Relaxed structures: CaPd12Sn3

The amount of Au in CaPd12Sn3 was varied, by putting it in place of one Pd atom (site 2 of 5) in cells of 32 and 16 atoms. In each cell the atoms and the lattice relaxed.

Au substituting for Pd (site 2 of 5) in CaPd12Sn3 (P4/mmm), 4.17% Au, relaxed in r2SCAN:
{"group": "I4/mmm", "cell": {"a": 5.728, "c": 31.982}, "sites": [["Au", "2b", 0, 0, 0.5], ["Ca", "4d", 0, 0.5, 0.25], ["Pd", "2a", 0, 0, 0], ["Pd", "4e", 0, 0, 0.1229], ["Pd", "4e", 0, 0, 0.25], ["Pd", "4e", 0, 0, 0.3771], ["Pd", "16m", 0.2493, 0.2493, 0.062], ["Pd", "16m", 0.2499, 0.2499, 0.1838], ["Sn", "4c", 0, 0.5, 0], ["Sn", "8g", 0, 0.5, 0.1249]]}

Au substituting for Pd (site 2 of 5) in CaPd12Sn3 (P4/mmm), 4.17% Au, relaxed in PBEsol:
{"group": "I4/mmm", "cell": {"a": 5.682, "c": 31.75}, "sites": [["Au", "2b", 0, 0, 0.5], ["Ca", "4d", 0, 0.5, 0.25], ["Pd", "2a", 0, 0, 0], ["Pd", "4e", 0, 0, 0.123], ["Pd", "4e", 0, 0, 0.25], ["Pd", "4e", 0, 0, 0.377], ["Pd", "16m", 0.2493, 0.2493, 0.062], ["Pd", "16m", 0.2499, 0.2499, 0.1842], ["Sn", "4c", 0, 0.5, 0], ["Sn", "8g", 0, 0.5, 0.1249]]}

Au substituting for Pd (site 2 of 5) in CaPd12Sn3 (P4/mmm), 4.17% Au, relaxed in r2SCAN+SOC:
{"group": "I4/mmm", "cell": {"a": 5.727, "c": 31.98}, "sites": [["Au", "2b", 0, 0, 0.5], ["Ca", "4d", 0, 0.5, 0.25], ["Pd", "2a", 0, 0, 0], ["Pd", "4e", 0, 0, 0.1228], ["Pd", "4e", 0, 0, 0.25], ["Pd", "4e", 0, 0, 0.3771], ["Pd", "16m", 0.2495, 0.2495, 0.0619], ["Pd", "16m", 0.2498, 0.2498, 0.1837], ["Sn", "4c", 0, 0.5, 0], ["Sn", "8g", 0, 0.5, 0.1248]]}

Au substituting for Pd (site 2 of 5) in CaPd12Sn3 (P4/mmm), 4.17% Au, relaxed in HSE06:
{"group": "I4/mmm", "cell": {"a": 5.733, "c": 31.966}, "sites": [["Au", "2b", 0, 0, 0.5], ["Ca", "4d", 0, 0.5, 0.25], ["Pd", "2a", 0, 0, 0], ["Pd", "4e", 0, 0, 0.1224], ["Pd", "4e", 0, 0, 0.25], ["Pd", "4e", 0, 0, 0.3775], ["Pd", "16m", 0.2496, 0.2496, 0.0617], ["Pd", "16m", 0.2498, 0.2498, 0.1831], ["Sn", "4c", 0, 0.5, 0], ["Sn", "8g", 0, 0.5, 0.1246]]}

Au substituting for Pd (site 2 of 5) in CaPd12Sn3 (P4/mmm), 8.33% Au, relaxed in r2SCAN:
{"group": "P4/mmm", "cell": {"a": 4.071, "c": 15.927}, "sites": [["Au", "1d", 0.5, 0.5, 0.5], ["Ca", "1a", 0, 0, 0], ["Pd", "1c", 0.5, 0.5, 0], ["Pd", "2h", 0.5, 0.5, 0.2545], ["Pd", "4i", 0, 0.5, 0.1323], ["Pd", "4i", 0, 0.5, 0.3756], ["Sn", "1b", 0, 0, 0.5], ["Sn", "2g", 0, 0, 0.2483]]}

Au substituting for Pd (site 2 of 5) in CaPd12Sn3 (P4/mmm), 8.33% Au, relaxed in PBEsol:
{"group": "P4/mmm", "cell": {"a": 4.037, "c": 15.822}, "sites": [["Au", "1d", 0.5, 0.5, 0.5], ["Ca", "1a", 0, 0, 0], ["Pd", "1c", 0.5, 0.5, 0], ["Pd", "2h", 0.5, 0.5, 0.2542], ["Pd", "4i", 0, 0.5, 0.1315], ["Pd", "4i", 0, 0.5, 0.3756], ["Sn", "1b", 0, 0, 0.5], ["Sn", "2g", 0, 0, 0.2483]]}

Au substituting for Pd (site 2 of 5) in CaPd12Sn3 (P4/mmm), 8.33% Au, relaxed in r2SCAN+SOC:
{"group": "P4/mmm", "cell": {"a": 4.069, "c": 15.931}, "sites": [["Au", "1d", 0.5, 0.5, 0.5], ["Ca", "1a", 0, 0, 0], ["Pd", "1c", 0.5, 0.5, 0], ["Pd", "2h", 0.5, 0.5, 0.2547], ["Pd", "4i", 0, 0.5, 0.1324], ["Pd", "4i", 0, 0.5, 0.3759], ["Sn", "1b", 0, 0, 0.5], ["Sn", "2g", 0, 0, 0.2484]]}

Au substituting for Pd (site 2 of 5) in CaPd12Sn3 (P4/mmm), 8.33% Au, relaxed in HSE06:
{"group": "P4/mmm", "cell": {"a": 4.076, "c": 15.909}, "sites": [["Au", "1d", 0.5, 0.5, 0.5], ["Ca", "1a", 0, 0, 0], ["Pd", "1c", 0.5, 0.5, 0], ["Pd", "2h", 0.5, 0.5, 0.2556], ["Pd", "4i", 0, 0.5, 0.1336], ["Pd", "4i", 0, 0.5, 0.3764], ["Sn", "1b", 0, 0, 0.5], ["Sn", "2g", 0, 0, 0.2488]]}
